Relaxed structures: Ag4Al

Films of Ag4Al with (10-11) faces were cut to different thicknesses. Each has the bulk's composition, and bare surfaces. Indices refer to the conventional cell of the ordered crystal (R-3m). On the cubic axes of the simpler crystal in which Al and Ag aren't told apart, (10-11) is of the type {733}. The in-plane lattice was held at the bulk's, and all atoms relaxed.

Ag4Al (R-3m), relaxed in r2SCAN (VASP):
{"group": "R-3m", "cell": {"a": 2.91, "c": 34.599}, "sites": [["Ag", "6c", 0, 0, 0.201], ["Ag", "6c", 0, 0, 0.3967], ["Al", "3a", 0, 0, 0]]}

The (10-11) surface of Ag4Al (R-3m), 5.0 Å film, relaxed in r2SCAN (VASP):
10
Lattice="2.9104 0 0 -1.4552 11.5636 0 0 0 17.4718" pbc="T T F"
Ag 1.455 9.36 6.735
Ag 0 4.567 7.111
Al 0 11.412 7.488
Ag 1.455 6.851 7.942
Ag 0 1.97 8.179
Ag 0 9.039 9.293
Ag 1.455 4.157 9.53
Al 1.455 11.161 9.984
Ag 0 6.442 10.361
Ag 1.455 1.649 10.737

The (10-11) surface of Ag4Al (R-3m), 5.0 Å film, relaxed in PBEsol (VASP):
10
Lattice="2.8858 0 0 -1.4429 11.4116 0 0 0 17.4718" pbc="T T F"
Ag 1.443 9.215 6.76
Ag 0 4.506 7.111
Al 0 11.274 7.457
Ag 1.443 6.745 7.975
Ag 0 1.948 8.195
Ag 0 8.916 9.276
Ag 1.443 4.119 9.496
Al 1.443 11.002 10.014
Ag 0 6.358 10.36
Ag 1.443 1.649 10.712

The (10-11) surface of Ag4Al (R-3m), 7.5 Å film, relaxed in r2SCAN (VASP):
15
Lattice="2.9104 0 0 -1.4552 11.5636 0 0 0 19.9643" pbc="T T F"
Ag 1.455 9.358 6.73
Ag 0 4.574 7.033
Al 0 11.448 7.484
Ag 1.455 6.816 8.008
Ag 0 1.995 8.177
Ag 0 9.054 9.188
Ag 1.455 4.253 9.435
Al 1.455 11.194 9.982
Ag 0 6.571 10.529
Ag 1.455 1.77 10.777
Ag 1.455 8.829 11.787
Ag 0 4.008 11.956
Al 0 10.939 12.48
Ag 1.455 6.25 12.931
Ag 0 1.466 13.234

The (10-11) surface of Ag4Al (R-3m), 7.5 Å film, relaxed in PBEsol (VASP):
15
Lattice="2.8858 0 0 -1.4429 11.4116 0 0 0 19.9643" pbc="T T F"
Ag 1.443 9.217 6.748
Ag 0 4.51 7.075
Al 0 11.308 7.453
Ag 1.443 6.721 8.035
Ag 0 1.967 8.224
Ag 0 8.938 9.177
Ag 1.443 4.2 9.447
Al 1.443 11.047 9.982
Ag 0 6.482 10.517
Ag 1.443 1.744 10.788
Ag 1.443 8.715 11.74
Ag 0 3.961 11.929
Al 0 10.786 12.511
Ag 1.443 6.172 12.889
Ag 0 1.465 13.216

The (10-11) surface of Ag4Al (R-3m), 10.0 Å film, relaxed in r2SCAN (VASP):
20
Lattice="2.9104 0 0 -1.4552 11.5636 0 0 0 22.4567" pbc="T T F"
Ag 1.455 9.364 6.658
Ag 0 4.546 7.051
Al 0 11.436 7.489
Ag 1.455 6.809 7.962
Ag 0 1.979 8.236
Ag 0 9.041 9.099
Ag 1.455 4.25 9.446
Al 1.455 11.191 9.976
Ag 0 6.565 10.518
Ag 1.455 1.762 10.836
Ag 1.455 8.877 11.621
Ag 0 4.074 11.939
Al 0 11.012 12.481
Ag 1.455 6.389 13.011
Ag 0 1.598 13.358
Ag 0 8.66 14.221
Ag 1.455 3.83 14.494
Al 1.455 10.767 14.967
Ag 0 6.093 15.406
Ag 1.455 1.275 15.799

The (10-11) surface of Ag4Al (R-3m), 10.0 Å film, relaxed in PBEsol (VASP):
20
Lattice="2.8858 0 0 -1.4429 11.4116 0 0 0 22.4567" pbc="T T F"
Ag 1.443 9.216 6.685
Ag 0 4.482 7.107
Al 0 11.297 7.432
Ag 1.443 6.714 8.013
Ag 0 1.947 8.283
Ag 0 8.933 9.104
Ag 1.443 4.196 9.473
Al 1.443 11.054 9.967
Ag 0 6.479 10.522
Ag 1.443 1.741 10.856
Ag 1.443 8.758 11.601
Ag 0 4.02 11.935
Al 0 10.857 12.49
Ag 1.443 6.303 12.984
Ag 0 1.566 13.352
Ag 0 8.552 14.174
Ag 1.443 3.785 14.444
Al 1.443 10.614 15.024
Ag 0 6.017 15.35
Ag 1.443 1.283 15.772
